Relaxed structures: V3Au

In V3Au, one V atom in 24 was replaced by Zr or Bi. All runs used one cell of 32 atoms, in which the atoms and the lattice relaxed.

Zr substituting for V in V3Au (Pm-3n), 1 in 24, spin-polarized, relaxed in r2SCAN (doubtful):
{"group": "I-4m2", "cell": {"a": 9.799, "c": 9.82}, "sites": [["Au", "8i", 0, 0.248, 0.3787], ["Au", "8i", 0, 0.2537, 0.874], ["V", "2b", 0, 0, 0.5], ["V", "2c", 0, 0.5, 0.25], ["V", "2d", 0, 0.5, 0.75], ["V", "4e", 0, 0, 0.2639], ["V", "4f", 0, 0.5, 0.5018], ["V", "16j", 0.1227, 0.2502, 0.6266], ["V", "16j", 0.1282, 0.2544, 0.1294], ["Zr", "2a", 0, 0, 0]]}

Zr substituting for V in V3Au (Pm-3n), 1 in 24, spin-polarized, relaxed in PBEsol:
{"group": "I-4m2", "cell": {"a": 9.678, "c": 9.682}, "sites": [["Au", "8i", 0, 0.2503, 0.3779], ["Au", "8i", 0, 0.2534, 0.8739], ["V", "2b", 0, 0, 0.5], ["V", "2c", 0, 0.5, 0.25], ["V", "2d", 0, 0.5, 0.75], ["V", "4e", 0, 0, 0.266], ["V", "4f", 0, 0.5, 0.5023], ["V", "16j", 0.1245, 0.2498, 0.6265], ["V", "16j", 0.1264, 0.2544, 0.1289], ["Zr", "2a", 0, 0, 0]]}

Zr substituting for V in V3Au (Pm-3n), 1 in 24, spin-polarized, relaxed in r2SCAN+D3(BJ) (doubtful):
{"group": "I-4m2", "cell": {"a": 9.722, "c": 9.755}, "sites": [["Au", "8i", 0, 0.2484, 0.3788], ["Au", "8i", 0, 0.2536, 0.8741], ["V", "2b", 0, 0, 0.5], ["V", "2c", 0, 0.5, 0.25], ["V", "2d", 0, 0.5, 0.75], ["V", "4e", 0, 0, 0.2639], ["V", "4f", 0, 0.5, 0.5019], ["V", "16j", 0.1228, 0.25, 0.6266], ["V", "16j", 0.128, 0.2544, 0.1295], ["Zr", "2a", 0, 0, 0]]}

Bi substituting for V in V3Au (Pm-3n), 1 in 24, relaxed in r2SCAN:
{"group": "I-4m2", "cell": {"a": 9.761, "c": 9.78}, "sites": [["Au", "8i", 0, 0.2522, 0.3788], ["Au", "8i", 0, 0.2619, 0.8727], ["Bi", "2a", 0, 0, 0], ["V", "2b", 0, 0, 0.5], ["V", "2c", 0, 0.5, 0.25], ["V", "2d", 0, 0.5, 0.75], ["V", "4e", 0, 0, 0.2711], ["V", "4f", 0, 0.5, 0.0043], ["V", "16j", 0.1242, 0.246, 0.6264], ["V", "16j", 0.1282, 0.2536, 0.129]]}

Bi substituting for V in V3Au (Pm-3n), 1 in 24, relaxed in PBEsol:
{"group": "I-4m2", "cell": {"a": 9.699, "c": 9.711}, "sites": [["Au", "8i", 0, 0.2523, 0.3784], ["Au", "8i", 0, 0.2614, 0.8723], ["Bi", "2a", 0, 0, 0], ["V", "2b", 0, 0, 0.5], ["V", "2c", 0, 0.5, 0.25], ["V", "2d", 0, 0.5, 0.75], ["V", "4e", 0, 0, 0.2716], ["V", "4f", 0, 0.5, 0.0035], ["V", "16j", 0.1246, 0.2463, 0.6262], ["V", "16j", 0.1276, 0.2537, 0.1289]]}

Bi substituting for V in V3Au (Pm-3n), 1 in 24, relaxed in r2SCAN+D3(BJ):
{"group": "I-4m2", "cell": {"a": 9.701, "c": 9.721}, "sites": [["Au", "8i", 0, 0.2524, 0.3788], ["Au", "8i", 0, 0.2617, 0.8728], ["Bi", "2a", 0, 0, 0], ["V", "2b", 0, 0, 0.5], ["V", "2c", 0, 0.5, 0.25], ["V", "2d", 0, 0.5, 0.75], ["V", "4e", 0, 0, 0.271], ["V", "4f", 0, 0.5, 0.0041], ["V", "16j", 0.1243, 0.2461, 0.6263], ["V", "16j", 0.128, 0.2532, 0.1289]]}

Bi substituting for V in V3Au (Pm-3n), 1 in 24, relaxed in HSE06:
{"group": "I-4m2", "cell": {"a": 9.723, "c": 9.735}, "sites": [["Au", "8i", 0, 0.2522, 0.3802], ["Au", "8i", 0, 0.2619, 0.8735], ["Bi", "2a", 0, 0, 0], ["V", "2b", 0, 0, 0.5], ["V", "2c", 0, 0.5, 0.25], ["V", "2d", 0, 0.5, 0.75], ["V", "4e", 0, 0, 0.2705], ["V", "4f", 0, 0.5, 0.0044], ["V", "16j", 0.1247, 0.2454, 0.6268], ["V", "16j", 0.1308, 0.2533, 0.1299]]}

Bi substituting for V in V3Au (Pm-3n), 1 in 24, relaxed in HSEsol:
{"group": "I-4m2", "cell": {"a": 9.641, "c": 9.66}, "sites": [["Au", "8i", 0, 0.2525, 0.3801], ["Au", "8i", 0, 0.2616, 0.8734], ["Bi", "2a", 0, 0, 0], ["V", "2b", 0, 0, 0.5], ["V", "2c", 0, 0.5, 0.25], ["V", "2d", 0, 0.5, 0.75], ["V", "4e", 0, 0, 0.2711], ["V", "4f", 0, 0.5, 0.0043], ["V", "16j", 0.1246, 0.2457, 0.6268], ["V", "16j", 0.1299, 0.2532, 0.1296]]}
